Relaxed structures: LiSnAs

In LiSnAs, every Li atom was replaced by Na, Cu or Ag. Each began in the structure of LiSnAs, and the atoms and the lattice relaxed within its symmetry.

LiSnAs (R-3m), relaxed in r2SCAN+rVV10 (VASP):
{"group": "R-3m", "cell": {"a": 4.201, "c": 25.838}, "sites": [["As", "6c", 0, 0, 0.0967], ["Li", "6c", 0, 0, 0.1994], ["Sn", "6c", 0, 0, 0.3758]]}

LiSnAs (R-3m), relaxed in rev-vdW-DF2 (VASP):
{"group": "R-3m", "cell": {"a": 4.236, "c": 26.081}, "sites": [["As", "6c", 0, 0, 0.0974], ["Li", "6c", 0, 0, 0.1992], ["Sn", "6c", 0, 0, 0.3764]]}

NaSnAs (R-3m), relaxed in rev-vdW-DF2 (VASP):
{"group": "R-3m", "cell": {"a": 4.372, "c": 28.347}, "sites": [["As", "6c", 0, 0, 0.0862], ["Na", "6c", 0, 0, 0.2004], ["Sn", "6c", 0, 0, 0.372]]}

CuSnAs (R-3m), relaxed in rev-vdW-DF2 (VASP):
{"group": "R-3m", "cell": {"a": 4.051, "c": 26.731}, "sites": [["As", "6c", 0, 0, 0.1008], ["Cu", "6c", 0, 0, 0.1909], ["Sn", "6c", 0, 0, 0.3761]]}

AgSnAs (R-3m), relaxed in rev-vdW-DF2 (VASP):
{"group": "R-3m", "cell": {"a": 4.239, "c": 27.174}, "sites": [["Ag", "6c", 0, 0, 0.1929], ["As", "6c", 0, 0, 0.0909], ["Sn", "6c", 0, 0, 0.373]]}
